Relaxed structures: CO2

The crystal structure of CO2 was changed from Pa-3 to anatase or fluorite. The composition was held, and the atoms and the lattice relaxed within each structure's symmetry.

CO2 (Pa-3), relaxed in r2SCAN+rVV10 (VASP):
{"group": "Pa-3", "cell": {"a": 5.403}, "sites": [["C", "4a", 0, 0, 0], ["O", "8c", 0.1247, 0.1247, 0.1247]]}

CO2 (Pa-3), relaxed in LDA (GPAW):
{"group": "Pa-3", "cell": {"a": 5.274}, "sites": [["C", "4a", 0, 0, 0], ["O", "8c", 0.1273, 0.1273, 0.1273]]}

CO2 (Pa-3), relaxed in BEEF-vdW (VASP):
{"group": "Pa-3", "cell": {"a": 5.779}, "sites": [["C", "4a", 0, 0, 0], ["O", "8c", 0.1172, 0.1172, 0.1172]]}

CO2 (Pa-3), relaxed in vdW-DF-cx (SIESTA):
{"group": "Pa-3", "cell": {"a": 5.515}, "sites": [["C", "4a", 0, 0, 0], ["O", "8c", 0.1239, 0.1239, 0.1239]]}

CO2 (Fm-3m), unstable to distortion according to a learned potential, relaxed in r2SCAN+rVV10 (VASP):
{"group": "Fm-3m", "cell": {"a": 4.448}, "sites": [["C", "4a", 0, 0, 0], ["O", "8c", 0.25, 0.25, 0.25]]}

CO2 (Fm-3m), unstable to distortion according to a learned potential, relaxed in rev-vdW-DF2 (VASP):
{"group": "Fm-3m", "cell": {"a": 4.481}, "sites": [["C", "4a", 0, 0, 0], ["O", "8c", 0.25, 0.25, 0.25]]}

CO2 (Fm-3m), unstable to distortion according to a learned potential, relaxed in BEEF-vdW (VASP):
{"group": "Fm-3m", "cell": {"a": 4.542}, "sites": [["C", "4a", 0, 0, 0], ["O", "8c", 0.25, 0.25, 0.25]]}

CO2 (Fm-3m), unstable to distortion according to a learned potential, relaxed in vdW-DF-cx (SIESTA):
{"group": "Fm-3m", "cell": {"a": 4.464}, "sites": [["C", "4a", 0, 0, 0], ["O", "8c", 0.25, 0.25, 0.25]]}
